Relaxed structures: Sc3TiN4

A uniaxial stress strained Sc3TiN4 along [111]. Positive strain is tensile. The atoms and the rest of the lattice relaxed, so that the only stress is the imposed one.

Sc3TiN4 (Pm-3m), +1% uniaxial strain along [111], relaxed in PBEsol:
{"group": "R-3m", "cell": {"a": 6.199, "c": 7.682}, "sites": [["N", "3b", 0, 0, 0.5], ["N", "9d", 0, 0.5, 0.5], ["Sc", "9e", 0, 0.5, 0], ["Ti", "3a", 0, 0, 0]]}

Sc3TiN4 (Pm-3m), +2% uniaxial strain along [111], relaxed in PBEsol:
{"group": "R-3m", "cell": {"a": 6.188, "c": 7.759}, "sites": [["N", "3b", 0, 0, 0.5], ["N", "9d", 0, 0.5, 0.5], ["Sc", "9e", 0, 0.5, 0], ["Ti", "3a", 0, 0, 0]]}

Sc3TiN4 (Pm-3m), +3% uniaxial strain along [111], relaxed in PBEsol:
{"group": "R-3m", "cell": {"a": 6.178, "c": 7.835}, "sites": [["N", "3b", 0, 0, 0.5], ["N", "9d", 0, 0.5, 0.5], ["Sc", "9e", 0, 0.5, 0], ["Ti", "3a", 0, 0, 0]]}

Sc3TiN4 (Pm-3m), +3% uniaxial strain along [111], other dimensions held, relaxed in PBEsol:
{"group": "R-3m", "cell": {"a": 6.211, "c": 7.835}, "sites": [["N", "3b", 0, 0, 0.5], ["N", "9d", 0, 0.5, 0.5], ["Sc", "9e", 0, 0.5, 0], ["Ti", "3a", 0, 0, 0]]}
